Relaxed structures: In2GaSb3

In In2GaSb3, a fraction x of the Sb atoms was replaced by P. Every composition used one cell of 12 atoms with 6 of these sites, and the atoms and the lattice relaxed.

In2GaSb3 (C2/m), relaxed in PBEsol (doubtful: the k-mesh, or the interpolation on it, may be too coarse):
{"group": "C2/m", "cell": {"a": 7.123, "b": 12.447, "c": 4.241, "beta": 123.84}, "sites": [["Ga", "2b", 0, 0.5, 0], ["In", "4g", 0, 0.1713, 0], ["Sb", "2c", 0, 0, 0.5], ["Sb", "4h", 0, 0.3455, 0.5]]}

In2GaSb3 (C2/m), relaxed in HSE06 (doubtful: the k-mesh, or the interpolation on it, may be too coarse):
{"group": "C2/m", "cell": {"a": 7.119, "b": 12.779, "c": 4.182, "beta": 123.21}, "sites": [["Ga", "2b", 0, 0.5, 0], ["In", "4g", 0, 0.1708, 0], ["Sb", "2c", 0, 0, 0.5], ["Sb", "4h", 0, 0.3454, 0.5]]}

In4Ga2Sb5P (C2), relaxed in PBEsol (doubtful: the k-mesh, or the interpolation on it, may be too coarse):
{"group": "C2", "cell": {"a": 7.076, "b": 12.377, "c": 7.197, "beta": 108.96}, "sites": [["Ga", "4c", 0.2189, 0.2661, 0.7197], ["In", "4c", 0.2252, 0.4208, 0.2552], ["In", "4c", 0.2339, 0.5658, 0.7365], ["P", "2b", 0, 0.4076, 0.5], ["Sb", "2a", 0, 0.243, 0], ["Sb", "2a", 0, 0.603, 0], ["Sb", "2a", 0, 0.8996, 0], ["Sb", "2b", 0, 0.0917, 0.5], ["Sb", "2b", 0, 0.7498, 0.5]]}

In4Ga2Sb5P (C2), relaxed in HSE06 (doubtful: the k-mesh, or the interpolation on it, may be too coarse):
{"group": "C2", "cell": {"a": 7.173, "b": 12.328, "c": 7.263, "beta": 108.37}, "sites": [["Ga", "4c", 0.2129, 0.768, 0.2153], ["In", "4c", 0.2262, 0.9195, 0.7575], ["In", "4c", 0.2369, 0.0683, 0.2393], ["P", "2a", 0, 0.9098, 0], ["Sb", "2a", 0, 0.2502, 0], ["Sb", "2a", 0, 0.5916, 0], ["Sb", "2b", 0, 0.0953, 0.5], ["Sb", "2b", 0, 0.3967, 0.5], ["Sb", "2b", 0, 0.7449, 0.5]]}

In2GaSbP2 (C2/m), relaxed in r2SCAN:
{"group": "C2/m", "cell": {"a": 6.727, "b": 12.31, "c": 3.799, "beta": 124.09}, "sites": [["Ga", "2b", 0, 0.5, 0], ["In", "4g", 0, 0.1943, 0], ["P", "4h", 0, 0.3471, 0.5], ["Sb", "2c", 0, 0, 0.5]]}

In2GaSbP2 (C2/m), relaxed in PBEsol:
{"group": "C2/m", "cell": {"a": 6.635, "b": 12.33, "c": 3.747, "beta": 124.01}, "sites": [["Ga", "2b", 0, 0.5, 0], ["In", "4g", 0, 0.1949, 0], ["P", "4h", 0, 0.3497, 0.5], ["Sb", "2c", 0, 0, 0.5]]}

In2GaSbP2 (C2/m), relaxed in HSE06:
{"group": "C2/m", "cell": {"a": 6.703, "b": 12.336, "c": 3.774, "beta": 124.05}, "sites": [["Ga", "2b", 0, 0.5, 0], ["In", "4g", 0, 0.1959, 0], ["P", "4h", 0, 0.3479, 0.5], ["Sb", "2c", 0, 0, 0.5]]}

In4Ga2SbP5 (C2/m), relaxed in PBEsol:
{"group": "C2/m", "cell": {"a": 6.645, "b": 11.786, "c": 6.586, "beta": 110.51}, "sites": [["Ga", "4i", 0.2194, 0, 0.7571], ["In", "8j", 0.2349, 0.1829, 0.2396], ["P", "2a", 0, 0, 0], ["P", "4g", 0, 0.3496, 0], ["P", "4h", 0, 0.1524, 0.5], ["Sb", "2d", 0, 0.5, 0.5]]}

In4Ga2SbP5 (C2/m), relaxed in HSE06:
{"group": "C2/m", "cell": {"a": 6.639, "b": 11.861, "c": 6.659, "beta": 110.45}, "sites": [["Ga", "4i", 0.2157, 0.5, 0.2559], ["In", "8j", 0.2348, 0.3167, 0.7394], ["P", "2d", 0, 0.5, 0.5], ["P", "4g", 0, 0.3486, 0], ["P", "4h", 0, 0.1535, 0.5], ["Sb", "2a", 0, 0, 0]]}

In2GaP3 (C2/m), relaxed in r2SCAN:
{"group": "C2/m", "cell": {"a": 6.575, "b": 11.453, "c": 3.774, "beta": 124.78}, "sites": [["Ga", "2b", 0, 0.5, 0], ["In", "4g", 0, 0.1685, 0], ["P", "2c", 0, 0, 0.5], ["P", "4h", 0, 0.3451, 0.5]]}

In2GaP3 (C2/m), relaxed in PBEsol:
{"group": "C2/m", "cell": {"a": 6.509, "b": 11.375, "c": 3.751, "beta": 124.56}, "sites": [["Ga", "2b", 0, 0.5, 0], ["In", "4g", 0, 0.1692, 0], ["P", "2c", 0, 0, 0.5], ["P", "4h", 0, 0.3458, 0.5]]}

In2GaP3 (C2/m), relaxed in HSE06:
{"group": "C2/m", "cell": {"a": 6.55, "b": 11.447, "c": 3.76, "beta": 124.71}, "sites": [["Ga", "2b", 0, 0.5, 0], ["In", "4g", 0, 0.1687, 0], ["P", "2c", 0, 0, 0.5], ["P", "4h", 0, 0.3454, 0.5]]}
